Orthorhombic V3Mo3Ge2 from first principles

This crystal was modelled from V3Cr3Ge2 (Pmm2) by replacing Cr by Mo.

Structure relaxed by r2SCAN in the program VASP. Relaxed separately: the machine-learned potential MACE-MPA-0.

Computing times, on virtual CPUs of a shared Intel Xeon server
Method | k-points | One run
r2SCAN (VASP) | 8×8×8 | not given
r2SCAN (GPAW) | 8×8×8 | 8.3 min on 8 CPUs
MACE-MPA-0 | n/a | under 1 s on 1 CPU
One run is the wall time to compute the 8-atom cell from scratch, at fixed geometry with those k-points, plus any analysis of its bands, orbitals and charges, which differs between methods.

The density of states is a broadened average over interpolated bands, and can be 20% or more from the value at the Fermi level itself.

The crystal is orthorhombic, Pmm2 (No. 25), with a = 4.794 Å, b = 4.908 Å, c = 4.824 Å. Its sites are V 1a (0, 0, 0.002), 2f (0.250, 1/2, 0.253); Mo 1a (0, 0, 0.501), 2h (1/2, 0.251, 0.749); Ge 1b (0, 1/2, 0.760), 1c (1/2, 0, 0.244).

At 0 K, MACE-MPA-0 finds no imaginary vibration in a supercell of 64 atoms.

Property | Method and value
Formation energy (eV/atom) | r2SCAN gives −0.332, MACE-MPA-0 gives −0.251
Volume per atom (Å³) | r2SCAN gives 14.19, MACE-MPA-0 gives 14.40
Bulk modulus (GPa) | MACE-MPA-0 gives 202
Density of states at E_F (states/eV per atom) | r2SCAN gives 0.40

It has no band gap in r2SCAN, and the states at the Fermi level are mainly V d and Mo d.